Relaxed structures: WTi3Si2Ge2

In WTi3Si2Ge2, one Si atom in 8 (next to 6 Si, 5 Ti and 1 W) was replaced by Zn, As or Sb. All runs used one cell of 32 atoms, in which the atoms and the lattice relaxed.

WTi3Si2Ge2 (Pm), relaxed in r2SCAN:
{"group": "Pm", "cell": {"a": 4.902, "b": 3.055, "c": 8.186, "beta": 90.01}, "sites": [["Ge", "1a", 0.6259, 0, 0.2555], ["Ge", "1b", 0.1291, 0.5, 0.2499], ["Si", "1a", 0.6226, 0, 0.7438], ["Si", "1b", 0.1277, 0.5, 0.7501], ["Ti", "1a", 0.9726, 0, 0.9948], ["Ti", "1a", 0.977, 0, 0.5043], ["Ti", "1b", 0.4773, 0.5, 0.9949], ["W", "1b", 0.4739, 0.5, 0.5067]]}

Zn substituting for Si (next to 6 Si, 5 Ti and 1 W) in WTi3Si2Ge2 (Pm), 1 in 8, relaxed in r2SCAN:
32
Lattice="4.9217 6.0403 0.0049 4.9217 -6.0403 0.0049 4.9136 0 -8.2633" pbc="T T T"
Ti 9.984 -3.002 -8.244
Ti 5.062 -0.018 -8.249
Ti 12.415 1.51 -8.236
Ge 9.22 -4.53 -6.157
Ge 9.174 -1.505 -6.191
Ge 6.752 -0.048 -6.158
Ge 9.199 1.51 -6.228
Ge 6.752 3.069 -6.158
Ge 9.174 4.525 -6.191
Ge 6.77 -2.997 -6.141
Ge 11.692 -0.023 -6.136
W 7.487 1.51 -4.168
W 7.499 -4.53 -4.068
Ti 5.029 -3.026 -4.144
Ti 5.027 -0.006 -4.076
Ti 9.95 0.006 -4.139
Ti 5.027 3.027 -4.076
W 7.528 -1.501 -4.032
W 7.528 4.521 -4.032
Si 6.67 -3.026 -2.11
Si 4.362 -1.591 -2.063
Si 9.284 -1.429 -2.058
Si 1.749 0.006 -2.115
Si 6.804 0.109 -2.118
Si 4.235 1.51 -2.058
Zn 9.215 1.51 -2.05
Si 6.804 2.911 -2.118
Ti 2.594 -1.53 -0.077
Ti 7.515 -1.49 -0.072
Ti 5.065 0.005 -0.052
Ti 5.065 3.016 -0.052
Ti 2.572 1.51 -0.032

Zn substituting for Si (next to 6 Si, 5 Ti and 1 W) in WTi3Si2Ge2 (Pm), 1 in 8, relaxed in PBEsol:
32
Lattice="4.9727 5.8185 0.0035 4.9727 -5.8185 0.0035 4.967 0 -8.3171" pbc="T T T"
Ti 10.111 -2.893 -8.311
Ti 5.139 -0.016 -8.314
Ti 12.569 1.455 -8.304
Ge 9.286 1.455 -6.265
Ge 9.293 -4.364 -6.212
Ge 6.804 -2.899 -6.203
Ge 9.267 -1.451 -6.235
Ge 6.793 -0.022 -6.215
Ge 11.777 -0.011 -6.2
Ge 6.793 2.932 -6.215
Ge 9.267 4.361 -6.235
Ti 5.117 -2.911 -4.163
Ti 10.09 0.002 -4.159
W 7.601 1.455 -4.171
W 7.604 -4.364 -4.097
W 7.624 -1.444 -4.086
Ti 5.11 -0.003 -4.108
Ti 5.11 2.912 -4.108
W 7.624 4.353 -4.086
Si 6.723 -2.901 -2.108
Si 4.357 -1.512 -2.075
Si 9.33 -1.397 -2.072
Si 1.75 -0.008 -2.111
Si 6.84 0.073 -2.11
Si 4.276 1.455 -2.072
Zn 9.284 1.455 -2.065
Si 6.84 2.837 -2.11
Ti 2.649 -1.465 -0.053
Ti 5.135 0.002 -0.051
Ti 5.135 2.907 -0.051
Ti 7.621 -1.445 -0.049
Ti 2.636 1.455 -0.038

As substituting for Si (next to 6 Si, 5 Ti and 1 W) in WTi3Si2Ge2 (Pm), 1 in 8, relaxed in r2SCAN:
32
Lattice="4.9521 6.1492 -0.0003 4.9521 -6.1492 -0.0003 4.9527 0 -8.1029" pbc="T T T"
Ti 7.547 -1.538 -8.094
Ti 12.499 -1.537 -8.094
Ge 9.218 -4.612 -6.151
Ge 9.313 -1.51 -6.078
Ge 9.313 4.584 -6.078
Ge 6.805 -3.112 -6.022
Ge 6.795 0.044 -6.05
Ge 11.757 0.037 -6.023
Ge 9.226 1.537 -6.012
Ge 6.795 3.03 -6.05
Ti 5.042 0.009 -4.064
Ti 5.042 3.066 -4.064
W 7.57 -4.612 -3.966
Ti 5.093 -3.075 -3.955
W 7.584 -1.516 -4.045
Ti 10.045 0.001 -3.955
W 7.584 4.591 -4.045
W 7.482 1.537 -3.925
Si 6.953 -2.995 -2.075
Si 2.001 -0.08 -2.074
Si 6.703 -0.123 -2.08
Si 6.703 3.198 -2.08
Si 9.229 -1.599 -2.021
Si 4.276 -1.475 -2.02
Si 4.392 1.537 -2.041
As 9.28 1.537 -2.008
Ti 5.097 -3.039 -0.087
Ti 0.145 -0.035 -0.086
Ti 2.613 1.537 -0.068
Ti 7.499 1.537 -0.125
Ti 5.08 0.029 -0.008
Ti 5.08 3.046 -0.008

As substituting for Si (next to 6 Si, 5 Ti and 1 W) in WTi3Si2Ge2 (Pm), 1 in 8, relaxed in PBEsol:
32
Lattice="4.9204 6.0544 0.0004 4.9204 -6.0544 0.0004 4.9198 0 -8.1221" pbc="T T T"
Ge 9.172 -4.541 -6.145
Ge 9.234 -1.494 -6.092
Ge 6.745 0.027 -6.066
Ge 6.745 3.001 -6.066
Ge 9.234 4.521 -6.092
Ge 6.753 -3.049 -6.046
Ge 11.673 0.022 -6.046
Ge 9.18 1.514 -6.043
Ti 5.025 0.006 -4.064
Ti 5.025 3.021 -4.064
W 7.522 -4.541 -3.99
Ti 5.058 -3.028 -3.982
W 7.534 -1.497 -4.04
Ti 9.979 0.001 -3.982
W 7.46 1.514 -3.959
W 7.534 4.524 -4.04
Si 6.861 -2.978 -2.072
Si 6.675 -0.088 -2.075
Si 1.941 -0.05 -2.072
Si 6.675 3.115 -2.075
Si 9.181 -1.568 -2.026
Si 4.261 -1.459 -2.026
Si 4.338 1.514 -2.041
As 9.217 1.514 -2.014
Ti 5.067 -3.001 -0.072
Ti 0.147 -0.026 -0.073
Ti 2.598 1.514 -0.052
Ti 7.469 1.514 -0.095
Ti 2.582 -1.513 -0.008
Ti 7.503 -1.514 -0.008
Ti 5.055 0.021 -0.013
Ti 5.055 3.007 -0.013

Sb substituting for Si (next to 6 Si, 5 Ti and 1 W) in WTi3Si2Ge2 (Pm), 1 in 8, relaxed in r2SCAN:
32
Lattice="4.9598 6.1597 0.0005 4.9598 -6.1597 0.0005 4.9589 0 -8.1768" pbc="T T T"
Ti 10.093 -2.983 -8.171
Ti 5.134 -0.097 -8.172
Ge 9.235 -4.62 -6.188
Ge 6.85 -3.072 -6.072
Ge 9.263 -1.497 -6.132
Ge 6.825 -0.011 -6.1
Ge 11.81 -0.007 -6.071
Ge 9.237 1.54 -6.087
Ge 6.825 3.091 -6.1
Ge 9.263 4.577 -6.132
Ti 5.129 -3.047 -4.074
Ti 5.036 0.012 -4.114
Ti 10.089 -0.033 -4.073
Ti 5.036 3.067 -4.114
W 7.568 -4.62 -4.008
W 7.597 -1.509 -4.025
W 7.459 1.54 -4.048
W 7.597 4.589 -4.025
Si 6.943 -3.009 -2.094
Si 1.984 -0.071 -2.095
Si 6.68 -0.017 -2.111
Si 4.33 1.54 -2.058
Si 6.68 3.097 -2.111
Si 9.325 -1.59 -2.045
Si 4.365 -1.489 -2.046
Sb 9.329 1.54 -2.005
Ti 2.601 1.54 -0.059
Ti 2.601 -1.559 -0.049
Ti 7.561 -1.521 -0.049
Ti 5.086 0.044 -0.001
Ti 7.463 1.54 -0.031
Ti 5.086 3.036 -0.001

Sb substituting for Si (next to 6 Si, 5 Ti and 1 W) in WTi3Si2Ge2 (Pm), 1 in 8, relaxed in PBEsol:
32
Lattice="4.9328 6.0742 0.0012 4.9328 -6.0742 0.0012 4.9308 0 -8.1792" pbc="T T T"
Ti 10.042 -2.95 -8.175
Ti 5.109 -0.087 -8.177
Ge 9.194 -4.556 -6.179
Ge 6.794 -3.031 -6.082
Ge 9.218 -1.485 -6.133
Ge 6.776 -0.01 -6.107
Ge 11.727 -0.007 -6.081
Ge 9.197 1.519 -6.098
Ge 6.776 3.047 -6.107
Ge 9.218 4.522 -6.133
Ti 5.099 -3.007 -4.076
Ti 5.021 0.01 -4.104
Ti 10.032 -0.03 -4.075
W 7.435 1.519 -4.058
Ti 5.021 3.027 -4.104
W 7.529 -4.556 -4.018
W 7.559 -1.49 -4.034
W 7.559 4.527 -4.034
Si 6.88 -2.971 -2.087
Si 1.947 -0.066 -2.089
Si 6.657 -0.019 -2.101
Si 4.298 1.519 -2.055
Si 6.657 3.056 -2.101
Si 9.262 -1.565 -2.044
Si 4.329 -1.473 -2.045
Sb 9.267 1.519 -2.007
Ti 2.591 1.519 -0.052
Ti 2.594 -1.537 -0.041
Ti 7.526 -1.501 -0.04
Ti 5.063 0.035 -0.008
Ti 7.433 1.519 -0.02
Ti 5.063 3.002 -0.008
